Relaxed structures: Co2NiAl2

In Co2NiAl2, every Al atom was replaced by Si, In or Pt. Each began in the structure of Co2NiAl2, and the atoms and the lattice relaxed within its symmetry.

Co2NiAl2 (R3m), spin-polarized, relaxed in PBEsol:
{"group": "R3m", "cell": {"a": 3.953, "c": 12.596}, "sites": [["Al", "3a", 0, 0, 0.0025], ["Al", "3a", 0, 0, 0.7974], ["Co", "3a", 0, 0, 0.1989], ["Co", "3a", 0, 0, 0.3987], ["Ni", "3a", 0, 0, 0.6026]]}

Co2NiAl2 (R3m), spin-polarized, relaxed in HSE06 (doubtful):
{"group": "R3m", "cell": {"a": 4.086, "c": 12.807}, "sites": [["Al", "3a", 0, 0, 0.0038], ["Al", "3a", 0, 0, 0.7945], ["Co", "3a", 0, 0, 0.2061], ["Co", "3a", 0, 0, 0.4006], ["Ni", "3a", 0, 0, 0.5949]]}

Co2NiAl2 (R3m), spin-polarized, relaxed in HSE12 (doubtful):
{"group": "R3m", "cell": {"a": 4.109, "c": 12.787}, "sites": [["Al", "3a", 0, 0, 0.0056], ["Al", "3a", 0, 0, 0.7945], ["Co", "3a", 0, 0, 0.2061], ["Co", "3a", 0, 0, 0.4013], ["Ni", "3a", 0, 0, 0.5924]]}

Co2NiSi2 (R3m), relaxed in HSE06:
{"group": "R3m", "cell": {"a": 3.75, "c": 12.913}, "sites": [["Co", "3a", 0, 0, 0.1805], ["Co", "3a", 0, 0, 0.3986], ["Ni", "3a", 0, 0, 0.617], ["Si", "3a", 0, 0, 0.0018], ["Si", "3a", 0, 0, 0.8021]]}

Co2NiSi2 (R3m), relaxed in HSE12:
{"group": "R3m", "cell": {"a": 3.735, "c": 12.898}, "sites": [["Co", "3a", 0, 0, 0.18], ["Co", "3a", 0, 0, 0.3986], ["Ni", "3a", 0, 0, 0.6174], ["Si", "3a", 0, 0, 0.0016], ["Si", "3a", 0, 0, 0.8024]]}

Co2NiIn2 (R3m), spin-polarized, unstable to distortion according to a learned potential, relaxed in PBEsol:
{"group": "R3m", "cell": {"a": 4.241, "c": 13.673}, "sites": [["Co", "3a", 0, 0, 0.2188], ["Co", "3a", 0, 0, 0.3958], ["In", "3a", 0, 0, 0.0018], ["In", "3a", 0, 0, 0.7976], ["Ni", "3a", 0, 0, 0.5859]]}

Co2NiIn2 (R3m), spin-polarized, unstable to distortion according to a learned potential, relaxed in HSE06:
{"group": "R3m", "cell": {"a": 4.392, "c": 13.919}, "sites": [["Co", "3a", 0, 0, 0.2144], ["Co", "3a", 0, 0, 0.4031], ["In", "3a", 0, 0, 0.0006], ["In", "3a", 0, 0, 0.7962], ["Ni", "3a", 0, 0, 0.5856]]}

Co2NiIn2 (R3m), spin-polarized, unstable to distortion according to a learned potential, relaxed in HSE12:
{"group": "R3m", "cell": {"a": 4.395, "c": 14.006}, "sites": [["Co", "3a", 0, 0, 0.2136], ["Co", "3a", 0, 0, 0.4031], ["In", "3a", 0, 0, 0.0023], ["In", "3a", 0, 0, 0.7985], ["Ni", "3a", 0, 0, 0.5824]]}

Co2NiPt2 (R3m), spin-polarized, unstable to distortion according to a learned potential, relaxed in PBEsol:
{"group": "R3m", "cell": {"a": 4.144, "c": 12.694}, "sites": [["Co", "3a", 0, 0, 0.2136], ["Co", "3a", 0, 0, 0.4012], ["Ni", "3a", 0, 0, 0.5888], ["Pt", "3a", 0, 0, 0.0039], ["Pt", "3a", 0, 0, 0.7924]]}

Co2NiPt2 (R3m), spin-polarized, unstable to distortion according to a learned potential, relaxed in HSE06:
{"group": "R3m", "cell": {"a": 4.219, "c": 13.196}, "sites": [["Co", "3a", 0, 0, 0.2051], ["Co", "3a", 0, 0, 0.3995], ["Ni", "3a", 0, 0, 0.5936], ["Pt", "3a", 0, 0, 0.0051], ["Pt", "3a", 0, 0, 0.7967]]}

Co2NiPt2 (R3m), spin-polarized, unstable to distortion according to a learned potential, relaxed in HSE12:
{"group": "R3m", "cell": {"a": 4.225, "c": 13.259}, "sites": [["Co", "3a", 0, 0, 0.2041], ["Co", "3a", 0, 0, 0.3989], ["Ni", "3a", 0, 0, 0.5944], ["Pt", "3a", 0, 0, 0.0059], ["Pt", "3a", 0, 0, 0.7966]]}

Co2NiPt2 (R3m), held on the lattice of Co2NiAl2, spin-polarized, relaxed in r2SCAN:
{"group": "R3m", "cell": {"a": 3.988, "c": 12.678}, "sites": [["Co", "3a", 0, 0, 0.2125], ["Co", "3a", 0, 0, 0.401], ["Ni", "3a", 0, 0, 0.5887], ["Pt", "3a", 0, 0, 0.0022], ["Pt", "3a", 0, 0, 0.7956]]}

Co2NiPt2 (R3m), held on the lattice of Co2NiAl2, spin-polarized, relaxed in PBEsol:
{"group": "R3m", "cell": {"a": 3.953, "c": 12.595}, "sites": [["Co", "3a", 0, 0, 0.2135], ["Co", "3a", 0, 0, 0.4019], ["Ni", "3a", 0, 0, 0.5887], ["Pt", "3a", 0, 0, 0.0022], ["Pt", "3a", 0, 0, 0.7938]]}

Co2NiPt2 (R3m), held on the lattice of Co2NiAl2, spin-polarized, relaxed in HSE06:
{"group": "R3m", "cell": {"a": 4.086, "c": 12.813}, "sites": [["Co", "3a", 0, 0, 0.2078], ["Co", "3a", 0, 0, 0.4005], ["Ni", "3a", 0, 0, 0.5918], ["Pt", "3a", 0, 0, 0.0036], ["Pt", "3a", 0, 0, 0.7964]]}

Co2NiPt2 (R3m), held on the lattice of Co2NiAl2, spin-polarized, relaxed in HSE12:
{"group": "R3m", "cell": {"a": 4.108, "c": 12.79}, "sites": [["Co", "3a", 0, 0, 0.2069], ["Co", "3a", 0, 0, 0.3999], ["Ni", "3a", 0, 0, 0.5922], ["Pt", "3a", 0, 0, 0.0051], ["Pt", "3a", 0, 0, 0.7959]]}
